Relaxed structures: AgInS2

In AgInS2, one Ag atom in 8 was replaced by Cu or Cd. All runs used one cell of 32 atoms, in which the atoms and the lattice relaxed.

Cu substituting for Ag in AgInS2 (I-42d), 1 in 8, relaxed in r2SCAN:
{"group": "I-4", "cell": {"a": 8.25, "c": 22.71}, "sites": [["Ag", "2a", 0, 0, 0], ["Ag", "2b", 0, 0, 0.5], ["Ag", "2c", 0, 0.5, 0.25], ["Ag", "8g", 0.2405, 0.7493, 0.6275], ["Cu", "2d", 0, 0.5, 0.75], ["In", "4e", 0, 0, 0.2499], ["In", "4f", 0, 0.5, 0.0031], ["In", "8g", 0.2442, 0.7462, 0.8738], ["S", "8g", 0.0027, 0.742, 0.9384], ["S", "8g", 0.0044, 0.2443, 0.1869], ["S", "8g", 0.0067, 0.7479, 0.435], ["S", "8g", 0.0082, 0.2614, 0.6938]]}

Cu substituting for Ag in AgInS2 (I-42d), 1 in 8, relaxed in PBEsol:
{"group": "I-4", "cell": {"a": 8.134, "c": 22.672}, "sites": [["Ag", "2a", 0, 0, 0], ["Ag", "2b", 0, 0, 0.5], ["Ag", "2c", 0, 0.5, 0.25], ["Ag", "8g", 0.2409, 0.7489, 0.6274], ["Cu", "2d", 0, 0.5, 0.75], ["In", "4e", 0, 0, 0.2499], ["In", "4f", 0, 0.5, 0.003], ["In", "8g", 0.2446, 0.7463, 0.8739], ["S", "8g", 0.0008, 0.2545, 0.9383], ["S", "8g", 0.001, 0.2479, 0.1869], ["S", "8g", 0.0029, 0.7514, 0.435], ["S", "8g", 0.0048, 0.2642, 0.6935]]}

Cu substituting for Ag in AgInS2 (I-42d), 1 in 8, relaxed in r2SCAN+D3(BJ):
{"group": "I-4", "cell": {"a": 8.204, "c": 22.592}, "sites": [["Ag", "2a", 0, 0, 0], ["Ag", "2b", 0, 0, 0.5], ["Ag", "2c", 0, 0.5, 0.25], ["Ag", "8g", 0.2398, 0.7494, 0.6276], ["Cu", "2d", 0, 0.5, 0.75], ["In", "4e", 0, 0, 0.25], ["In", "4f", 0, 0.5, 0.0032], ["In", "8g", 0.2439, 0.7463, 0.8738], ["S", "8g", 0.0019, 0.7424, 0.9384], ["S", "8g", 0.0037, 0.2447, 0.1868], ["S", "8g", 0.0063, 0.7485, 0.4349], ["S", "8g", 0.0081, 0.2619, 0.6939]]}

Cd substituting for Ag in AgInS2 (I-42d), 1 in 8, relaxed in r2SCAN:
{"group": "I-4", "cell": {"a": 8.345, "c": 22.958}, "sites": [["Ag", "2a", 0, 0, 0], ["Ag", "2b", 0, 0, 0.5], ["Ag", "2c", 0, 0.5, 0.25], ["Ag", "8g", 0.2484, 0.7499, 0.1251], ["Cd", "2d", 0, 0.5, 0.75], ["In", "4e", 0, 0, 0.2478], ["In", "4f", 0, 0.5, 0.0006], ["In", "8g", 0.2462, 0.2485, 0.1229], ["S", "8g", 0.0031, 0.7439, 0.9381], ["S", "8g", 0.0047, 0.7453, 0.4374], ["S", "8g", 0.0062, 0.2461, 0.1872], ["S", "8g", 0.0073, 0.2443, 0.6872]]}

Cd substituting for Ag in AgInS2 (I-42d), 1 in 8, relaxed in PBEsol:
{"group": "I-4", "cell": {"a": 8.223, "c": 22.913}, "sites": [["Ag", "2a", 0, 0, 0], ["Ag", "2b", 0, 0, 0.5], ["Ag", "2c", 0, 0.5, 0.25], ["Ag", "8g", 0.2484, 0.7505, 0.125], ["Cd", "2d", 0, 0.5, 0.75], ["In", "4e", 0, 0, 0.2476], ["In", "4f", 0, 0.5, 0.0006], ["In", "8g", 0.2459, 0.2489, 0.1228], ["S", "8g", 0.0002, 0.2525, 0.9381], ["S", "8g", 0.0007, 0.7489, 0.4375], ["S", "8g", 0.0026, 0.25, 0.1872], ["S", "8g", 0.0036, 0.2455, 0.6867]]}

Cd substituting for Ag in AgInS2 (I-42d), 1 in 8, relaxed in r2SCAN+D3(BJ):
{"group": "I-4", "cell": {"a": 8.299, "c": 22.829}, "sites": [["Ag", "2a", 0, 0, 0], ["Ag", "2b", 0, 0, 0.5], ["Ag", "2c", 0, 0.5, 0.25], ["Ag", "8g", 0.2485, 0.7498, 0.1253], ["Cd", "2d", 0, 0.5, 0.75], ["In", "4e", 0, 0, 0.2479], ["In", "4f", 0, 0.5, 0.0006], ["In", "8g", 0.2461, 0.2485, 0.1227], ["S", "8g", 0.0023, 0.7444, 0.9381], ["S", "8g", 0.0039, 0.7459, 0.4374], ["S", "8g", 0.0058, 0.2466, 0.1872], ["S", "8g", 0.0071, 0.2446, 0.6871]]}
